Crystal record: LiY3Pd2Cd2 (R-3m)

This crystal was modelled from LiY3Pd2Hg2 (R-3m; itself made from LiPd2Hg by substitution) by replacing Hg by Cd.

Quantum ESPRESSO relaxed the cell in PBE, with GBRV 1.5 ultrasoft PBE pseudopotentials, cutoffs of 45 Ry for the orbitals and 360 Ry for the density, and Gaussian smearing of 0.1 eV. A copy was also relaxed with the machine-learned potential PET-OMat-S.

Computing times, on virtual CPUs of a shared server
Method | k-points | One run
PBE (Quantum ESPRESSO) | 9×9×9 | 3.9 min on 8 CPUs
PET-OMat-S | n/a | under 1 s on 1 CPU
One run is the wall time to compute the 8-atom cell from scratch, at fixed geometry with those k-points, plus any analysis of its bands, orbitals and charges, which differs between methods.

A machine-learned potential finds that this structure, once disturbed, distorts and gains at least 101 meV per atom. The density of states is a broadened average over interpolated bands, and can be 20% or more from the value at the Fermi level itself.

The crystal is trigonal (R-3m). Its primitive cell in POSCAR format:
LiY3Pd2Cd2
1.0
-2.3411 4.0549 0
2.3411 4.0549 0
-2.3411 -1.3516 -10.1211
Li Y Pd Cd
1 3 2 2
Direct
0.5 0 0.5
0 0 0
0.4024 0.1952 0.7928
0.5976 0.8048 0.2072
0.1023 0.7953 0.693
0.8977 0.2047 0.307
0.8013 0.3973 0.596
0.1987 0.6027 0.404

At 0 K, PET-OMat-S finds it unstable, with imaginary vibration in a supercell of 32 atoms (down to 49i cm⁻¹).

Property | PBE | PET-OMat-S
Formation energy (eV/atom) | −0.298 | −0.316
Volume per atom (Å³) | 24.02 | 24.14
Bulk modulus (GPa) | n/a | 50
Density of states at E_F (states/eV per atom) | 0.86 | n/a

It has no band gap in PBE.